Relaxed structures: NiSe

The outermost plane of Se on both faces of a (0001) film of NiSe was replaced by S or Te. The film has 24 atoms in its cell. They relaxed, at the in-plane lattice that an earlier step gave it.

A (0001) film of NiSe, about 8 Å thick, relaxed in PBEsol:
24
Lattice="8.776 0 0 -4.388 7.6003 0 0 0 18.6012" pbc="T T F"
Se 1.24 3.733 6.429
Se -1.775 4.659 6.429
Se 0.535 6.808 6.429
Ni -0.37 3.566 7.977
Ni 1.485 5.497 7.977
Ni -1.115 6.138 7.977
Ni 5.104 0.328 8.347
Ni 2.12 3.016 8.347
Ni 5.94 4.256 8.347
Se 2.878 0.885 8.423
Se 6.571 2.05 8.423
Se 3.716 4.665 8.423
Se 0.672 2.935 10.178
Se -2.183 5.551 10.178
Se 1.51 6.715 10.178
Ni -1.552 3.344 10.254
Ni 2.268 4.584 10.254
Ni -0.716 7.272 10.254
Ni 5.503 1.463 10.624
Ni 2.903 2.103 10.624
Ni 4.758 4.034 10.624
Se 3.853 0.792 12.172
Se 6.163 2.941 12.172
Se 3.148 3.867 12.172

A (0001) film of NiSe, about 8 Å thick, with S for the outermost Se, relaxed in PBEsol:
24
Lattice="8.776 0 0 -4.388 7.6003 0 0 0 18.743" pbc="T T F"
S 1.225 3.77 6.678
S -1.736 4.654 6.678
S 0.511 6.776 6.678
Ni -0.371 3.586 8.043
Ni 1.468 5.486 8.043
Ni -1.097 6.128 8.043
Ni 5.119 0.321 8.424
Ni 2.106 3.007 8.424
Ni 5.939 4.273 8.424
Se 2.875 0.878 8.469
Se 6.578 2.051 8.469
Se 3.711 4.671 8.469
Se 0.677 2.929 10.274
Ni -1.551 3.328 10.319
Ni 2.282 4.593 10.319
Se -2.19 5.549 10.274
Se 1.513 6.722 10.274
Ni -0.731 7.28 10.319
Ni 5.485 1.472 10.7
Ni 2.92 2.114 10.7
Ni 4.759 4.014 10.7
S 3.877 0.824 12.065
S 6.124 2.946 12.065
S 3.163 3.83 12.065

A (0001) film of NiSe, about 8 Å thick, with Te for the outermost Se, relaxed in PBEsol:
24
Lattice="8.776 0 0 -4.388 7.6003 0 0 0 18.743" pbc="T T F"
Te 1.248 3.661 6.244
Te -1.841 4.689 6.244
Te 0.594 6.85 6.244
Ni -0.39 3.548 8.029
Ni 1.511 5.488 8.029
Ni -1.12 6.164 8.029
Ni 5.091 0.318 8.406
Ni 2.118 3.033 8.406
Ni 5.956 4.25 8.406
Se 2.887 0.905 8.516
Se 6.549 2.048 8.516
Se 3.728 4.648 8.516
Se 0.66 2.953 10.227
Se -2.161 5.552 10.227
Se 1.501 6.696 10.227
Ni -1.568 3.35 10.337
Ni 2.27 4.567 10.337
Ni -0.703 7.283 10.337
Ni 5.508 1.436 10.714
Ni 2.877 2.112 10.714
Ni 4.778 4.052 10.714
Te 3.794 0.75 12.499
Te 6.229 2.911 12.499
Te 3.14 3.939 12.499
